Computed properties of KPdF6 (R-3m)

KPdF6 was modelled from CsPdF6 (R-3m) by replacing Cs by K.

VASP relaxed the cell in r2SCAN, with PBE PAW potentials (F, K_sv, Pd), a 520 eV cutoff, Gaussian smearing of 0.1 eV. A copy was also relaxed with PBEsol (VASP) and the machine-learned potential PET-MAD-S 1.6.

Computing times, on virtual CPUs of a shared Intel Xeon server
Method | k-points | One run
r2SCAN (VASP) | 7×7×7 | not given
r2SCAN (GPAW) | 7×7×7 | 2.8 min on 6 CPUs
PBEsol (VASP) | 7×7×7 | not given
MS-B86bl (VASP) | 7×7×7 | not given
PET-MAD-S 1.6 | n/a | under 1 s on 1 CPU
PBEsol+DMFT (w2dynamics) | 8×8×8 | not given
One run is the wall time to compute the 8-atom cell from scratch, at fixed geometry with those k-points, plus any analysis of its bands, orbitals and charges, which differs between methods. DMFT's k-points and times are for primitive cells, which can have fewer atoms, and one run covers its bands and all the iterations of its loop.

The density of states is a broadened average over interpolated bands, and can be 20% or more from the value at the Fermi level itself.

The crystal is trigonal (R-3m). Its primitive cell in POSCAR format:
KPdF6
1.0
3.7074 2.1405 2.397
-3.7074 2.1405 2.397
0 -4.2809 2.397
F Pd K
6 1 1
Direct
0.7734 0.4188 0.7734
0.2266 0.5812 0.2266
0.7734 0.7734 0.4188
0.2266 0.2266 0.5812
0.4188 0.7734 0.7734
0.5812 0.2266 0.2266
0.5 0.5 0.5
0 0 0

Property | Method and value
Formation energy (eV/atom) | r2SCAN gives −1.775, PBEsol gives −1.637, PET-MAD-S 1.6 gives −1.779
Volume per atom (Å³) | r2SCAN gives 14.27, PBEsol gives 14.61, PET-MAD-S 1.6 gives 14.47
Bulk modulus (GPa) | PET-MAD-S 1.6 gives 25
Density of states at E_F (states/eV per atom) | r2SCAN gives 1.09, PBEsol gives 1.16

It has no band gap in r2SCAN, and the states at the Fermi level are mainly F p and Pd d. MS-B86bl in the program VASP disagrees on the volume per atom, giving 17.24 Å³. Local-orbital LDA in the program SIESTA disagrees on the volume per atom, giving 12.85 Å³. The hybrid HSE06 in the program VASP has no result, as it failed a test of convergence. Dynamical mean-field theory (PBEsol+DMFT in w2dynamics; U = 5.2 eV and J = 0.7 eV on Pd d; a static U of 12 eV on F p) describes the paramagnet at 600 K. Such results depend on U and J, and some true Mott insulators stay metals. The paramagnet is a bad metal, in which d electrons of Pd scatter too strongly to form quasiparticles, so it has no mass enhancement. It has unscreened d moments of up to 0.7 μB.

At 0 K, PET-MAD-S 1.6 finds it unstable, with imaginary vibration at the zone centre (down to 68i cm⁻¹).